Relaxed structures: TaRh3

In TaRh3, one Ta atom in 8 was replaced by Mg, Ru or Pt. All runs used one cell of 32 atoms, in which the atoms and the lattice relaxed.

TaRh3 (Pm-3m), relaxed in HSE12s:
{"group": "Pm-3m", "cell": {"a": 3.838}, "sites": [["Rh", "3c", 0, 0.5, 0.5], ["Ta", "1a", 0, 0, 0]]}

Mg substituting for Ta in TaRh3 (Pm-3m), 1 in 8, relaxed in r2SCAN:
{"group": "Pm-3m", "cell": {"a": 7.725}, "sites": [["Mg", "1a", 0, 0, 0], ["Rh", "12i", 0, 0.2523, 0.2523], ["Rh", "12j", 0.2505, 0.2505, 0.5], ["Ta", "1b", 0.5, 0.5, 0.5], ["Ta", "3c", 0, 0.5, 0.5], ["Ta", "3d", 0, 0, 0.5]]}

Mg substituting for Ta in TaRh3 (Pm-3m), 1 in 8, relaxed in PBEsol:
{"group": "Pm-3m", "cell": {"a": 7.69}, "sites": [["Mg", "1a", 0, 0, 0], ["Rh", "12i", 0, 0.2522, 0.2522], ["Rh", "12j", 0.2505, 0.2505, 0.5], ["Ta", "1b", 0.5, 0.5, 0.5], ["Ta", "3c", 0, 0.5, 0.5], ["Ta", "3d", 0, 0, 0.5]]}

Mg substituting for Ta in TaRh3 (Pm-3m), 1 in 8, relaxed in r2SCAN+SOC:
{"group": "Pm-3m", "cell": {"a": 7.724}, "sites": [["Mg", "1a", 0, 0, 0], ["Rh", "12i", 0, 0.2523, 0.2523], ["Rh", "12j", 0.2505, 0.2505, 0.5], ["Ta", "1b", 0.5, 0.5, 0.5], ["Ta", "3c", 0, 0.5, 0.5], ["Ta", "3d", 0, 0, 0.5]]}

Mg substituting for Ta in TaRh3 (Pm-3m), 1 in 8, relaxed in HSE06:
{"group": "Pm-3m", "cell": {"a": 7.693}, "sites": [["Mg", "1a", 0, 0, 0], ["Rh", "12i", 0, 0.2523, 0.2523], ["Rh", "12j", 0.2505, 0.2505, 0.5], ["Ta", "1b", 0.5, 0.5, 0.5], ["Ta", "3c", 0, 0.5, 0.5], ["Ta", "3d", 0, 0, 0.5]]}

Mg substituting for Ta in TaRh3 (Pm-3m), 1 in 8, relaxed in HSE12s:
{"group": "Pm-3m", "cell": {"a": 7.672}, "sites": [["Mg", "1a", 0, 0, 0], ["Rh", "12i", 0, 0.2524, 0.2524], ["Rh", "12j", 0.2505, 0.2505, 0.5], ["Ta", "1b", 0.5, 0.5, 0.5], ["Ta", "3c", 0, 0.5, 0.5], ["Ta", "3d", 0, 0, 0.5]]}

Ru substituting for Ta in TaRh3 (Pm-3m), 1 in 8, relaxed in r2SCAN:
{"group": "Pm-3m", "cell": {"a": 7.714}, "sites": [["Rh", "12i", 0, 0.2475, 0.2475], ["Rh", "12j", 0.2499, 0.2499, 0.5], ["Ru", "1a", 0, 0, 0], ["Ta", "1b", 0.5, 0.5, 0.5], ["Ta", "3c", 0, 0.5, 0.5], ["Ta", "3d", 0, 0, 0.5]]}

Ru substituting for Ta in TaRh3 (Pm-3m), 1 in 8, relaxed in PBEsol:
{"group": "Pm-3m", "cell": {"a": 7.678}, "sites": [["Rh", "12i", 0, 0.2474, 0.2474], ["Rh", "12j", 0.2499, 0.2499, 0.5], ["Ru", "1a", 0, 0, 0], ["Ta", "1b", 0.5, 0.5, 0.5], ["Ta", "3c", 0, 0.5, 0.5], ["Ta", "3d", 0, 0, 0.5]]}

Ru substituting for Ta in TaRh3 (Pm-3m), 1 in 8, relaxed in r2SCAN+SOC:
{"group": "Pm-3m", "cell": {"a": 7.714}, "sites": [["Rh", "12i", 0, 0.2475, 0.2475], ["Rh", "12j", 0.2499, 0.2499, 0.5], ["Ru", "1a", 0, 0, 0], ["Ta", "1b", 0.5, 0.5, 0.5], ["Ta", "3c", 0, 0.5, 0.5], ["Ta", "3d", 0, 0, 0.5]]}

Ru substituting for Ta in TaRh3 (Pm-3m), 1 in 8, relaxed in HSE06:
{"group": "Pm-3m", "cell": {"a": 7.681}, "sites": [["Rh", "12i", 0, 0.2474, 0.2474], ["Rh", "12j", 0.25, 0.25, 0.5], ["Ru", "1a", 0, 0, 0], ["Ta", "1b", 0.5, 0.5, 0.5], ["Ta", "3c", 0, 0.5, 0.5], ["Ta", "3d", 0, 0, 0.5]]}

Ru substituting for Ta in TaRh3 (Pm-3m), 1 in 8, relaxed in HSE12s:
{"group": "Pm-3m", "cell": {"a": 7.66}, "sites": [["Rh", "12i", 0, 0.248, 0.248], ["Rh", "12j", 0.2501, 0.2501, 0.5], ["Ru", "1a", 0, 0, 0], ["Ta", "1b", 0.5, 0.5, 0.5], ["Ta", "3c", 0, 0.5, 0.5], ["Ta", "3d", 0, 0, 0.5]]}

Pt substituting for Ta in TaRh3 (Pm-3m), 1 in 8, relaxed in r2SCAN:
{"group": "Pm-3m", "cell": {"a": 7.725}, "sites": [["Pt", "1a", 0, 0, 0], ["Rh", "12i", 0, 0.2506, 0.2506], ["Rh", "12j", 0.2502, 0.2502, 0.5], ["Ta", "1b", 0.5, 0.5, 0.5], ["Ta", "3c", 0, 0.5, 0.5], ["Ta", "3d", 0, 0, 0.5]]}

Pt substituting for Ta in TaRh3 (Pm-3m), 1 in 8, relaxed in PBEsol:
{"group": "Pm-3m", "cell": {"a": 7.688}, "sites": [["Pt", "1a", 0, 0, 0], ["Rh", "12i", 0, 0.2502, 0.2502], ["Rh", "12j", 0.2502, 0.2502, 0.5], ["Ta", "1b", 0.5, 0.5, 0.5], ["Ta", "3c", 0, 0.5, 0.5], ["Ta", "3d", 0, 0, 0.5]]}

Pt substituting for Ta in TaRh3 (Pm-3m), 1 in 8, relaxed in r2SCAN+SOC:
{"group": "Pm-3m", "cell": {"a": 7.725}, "sites": [["Pt", "1a", 0, 0, 0], ["Rh", "12i", 0, 0.2505, 0.2505], ["Rh", "12j", 0.2502, 0.2502, 0.5], ["Ta", "1b", 0.5, 0.5, 0.5], ["Ta", "3c", 0, 0.5, 0.5], ["Ta", "3d", 0, 0, 0.5]]}

Pt substituting for Ta in TaRh3 (Pm-3m), 1 in 8, relaxed in HSE06:
{"group": "Pm-3m", "cell": {"a": 7.693}, "sites": [["Pt", "1a", 0, 0, 0], ["Rh", "12i", 0, 0.2511, 0.2511], ["Rh", "12j", 0.2501, 0.2501, 0.5], ["Ta", "1b", 0.5, 0.5, 0.5], ["Ta", "3c", 0, 0.5, 0.5], ["Ta", "3d", 0, 0, 0.5]]}

Pt substituting for Ta in TaRh3 (Pm-3m), 1 in 8, relaxed in HSE12s:
{"group": "Pm-3m", "cell": {"a": 7.673}, "sites": [["Pt", "1a", 0, 0, 0], ["Rh", "12i", 0, 0.2513, 0.2513], ["Rh", "12j", 0.2502, 0.2502, 0.5], ["Ta", "1b", 0.5, 0.5, 0.5], ["Ta", "3c", 0, 0.5, 0.5], ["Ta", "3d", 0, 0, 0.5]]}
